Relaxed structures: V3As

In V3As, one V atom in 24 was replaced by Ti, Zr or W. All runs used one cell of 32 atoms, in which the atoms and the lattice relaxed.

V3As (Pm-3n), relaxed in vdW-DF3-opt1 (Quantum ESPRESSO):
{"group": "Pm-3n", "cell": {"a": 4.689}, "sites": [["As", "2a", 0, 0, 0], ["V", "6c", 0, 0.5, 0.25]]}

Ti substituting for V in V3As (Pm-3n), 1 in 24, relaxed in r2SCAN (our DFT code):
{"group": "I-4m2", "cell": {"a": 9.436, "c": 9.428}, "sites": [["As", "8i", 0, 0.2487, 0.875], ["As", "8i", 0, 0.2494, 0.3746], ["Ti", "2d", 0, 0.5, 0.75], ["V", "2a", 0, 0, 0], ["V", "2b", 0, 0, 0.5], ["V", "2c", 0, 0.5, 0.25], ["V", "4e", 0, 0, 0.2502], ["V", "4f", 0, 0.5, 0.0044], ["V", "16j", 0.1248, 0.2502, 0.1251], ["V", "16j", 0.1255, 0.2491, 0.6242]]}

Ti substituting for V in V3As (Pm-3n), 1 in 24, relaxed in PBEsol (our DFT code):
{"group": "I-4m2", "cell": {"a": 9.371, "c": 9.36}, "sites": [["As", "8i", 0, 0.2486, 0.8751], ["As", "8i", 0, 0.2493, 0.3746], ["Ti", "2d", 0, 0.5, 0.75], ["V", "2a", 0, 0, 0], ["V", "2b", 0, 0, 0.5], ["V", "2c", 0, 0.5, 0.25], ["V", "4e", 0, 0, 0.2502], ["V", "4f", 0, 0.5, 0.0045], ["V", "16j", 0.1249, 0.2502, 0.1249], ["V", "16j", 0.1257, 0.2495, 0.6244]]}

Zr substituting for V in V3As (Pm-3n), 1 in 24, relaxed in r2SCAN (our DFT code):
{"group": "I-4m2", "cell": {"a": 9.489, "c": 9.467}, "sites": [["As", "8i", 0, 0.2431, 0.8774], ["As", "8i", 0, 0.2492, 0.3746], ["V", "2a", 0, 0, 0], ["V", "2b", 0, 0, 0.5], ["V", "2c", 0, 0.5, 0.25], ["V", "4e", 0, 0, 0.2508], ["V", "4f", 0, 0.5, 0.0086], ["V", "16j", 0.1248, 0.251, 0.1262], ["V", "16j", 0.1255, 0.2464, 0.6233], ["Zr", "2d", 0, 0.5, 0.75]]}

Zr substituting for V in V3As (Pm-3n), 1 in 24, relaxed in PBEsol (our DFT code):
{"group": "I-4m2", "cell": {"a": 9.428, "c": 9.378}, "sites": [["As", "8i", 0, 0.243, 0.8771], ["As", "8i", 0, 0.2493, 0.3747], ["V", "2a", 0, 0, 0], ["V", "2b", 0, 0, 0.5], ["V", "2c", 0, 0.5, 0.25], ["V", "4e", 0, 0, 0.2507], ["V", "4f", 0, 0.5, 0.0075], ["V", "16j", 0.125, 0.251, 0.126], ["V", "16j", 0.1263, 0.2463, 0.6238], ["Zr", "2d", 0, 0.5, 0.75]]}

Zr substituting for V in V3As (Pm-3n), 1 in 24, relaxed in vdW-DF3-opt1 (Quantum ESPRESSO):
{"group": "I-4m2", "cell": {"a": 9.456, "c": 9.42}, "sites": [["As", "8i", 0, 0.2431, 0.8772], ["As", "8i", 0, 0.2493, 0.3747], ["V", "2a", 0, 0, 0], ["V", "2b", 0, 0, 0.5], ["V", "2c", 0, 0.5, 0.25], ["V", "4e", 0, 0, 0.2507], ["V", "4f", 0, 0.5, 0.008], ["V", "16j", 0.1249, 0.2509, 0.1261], ["V", "16j", 0.1261, 0.2464, 0.6237], ["Zr", "2d", 0, 0.5, 0.75]]}

W substituting for V in V3As (Pm-3n), 1 in 24, relaxed in r2SCAN (our DFT code):
{"group": "I-4m2", "cell": {"a": 9.415, "c": 9.456}, "sites": [["As", "8i", 0, 0.2461, 0.8777], ["As", "8i", 0, 0.2494, 0.3751], ["V", "2a", 0, 0, 0], ["V", "2b", 0, 0, 0.5], ["V", "2c", 0, 0.5, 0.25], ["V", "4e", 0, 0, 0.2504], ["V", "4f", 0, 0.5, 0.0047], ["V", "16j", 0.1245, 0.25, 0.6252], ["V", "16j", 0.1252, 0.2502, 0.1257], ["W", "2d", 0, 0.5, 0.75]]}

W substituting for V in V3As (Pm-3n), 1 in 24, relaxed in PBEsol (our DFT code):
{"group": "I-4m2", "cell": {"a": 9.359, "c": 9.388}, "sites": [["As", "8i", 0, 0.246, 0.8777], ["As", "8i", 0, 0.2493, 0.3751], ["V", "2a", 0, 0, 0], ["V", "2b", 0, 0, 0.5], ["V", "2c", 0, 0.5, 0.25], ["V", "4e", 0, 0, 0.2504], ["V", "4f", 0, 0.5, 0.005], ["V", "16j", 0.1248, 0.2499, 0.6252], ["V", "16j", 0.1254, 0.2501, 0.1256], ["W", "2d", 0, 0.5, 0.75]]}

W substituting for V in V3As (Pm-3n), 1 in 24, relaxed in vdW-DF3-opt1 (Quantum ESPRESSO):
{"group": "I-4m2", "cell": {"a": 9.389, "c": 9.427}, "sites": [["As", "8i", 0, 0.2458, 0.8778], ["As", "8i", 0, 0.2493, 0.3752], ["V", "2a", 0, 0, 0], ["V", "2b", 0, 0, 0.5], ["V", "2c", 0, 0.5, 0.25], ["V", "4e", 0, 0, 0.2505], ["V", "4f", 0, 0.5, 0.0052], ["V", "16j", 0.1247, 0.2499, 0.6253], ["V", "16j", 0.1253, 0.2502, 0.1257], ["W", "2d", 0, 0.5, 0.75]]}
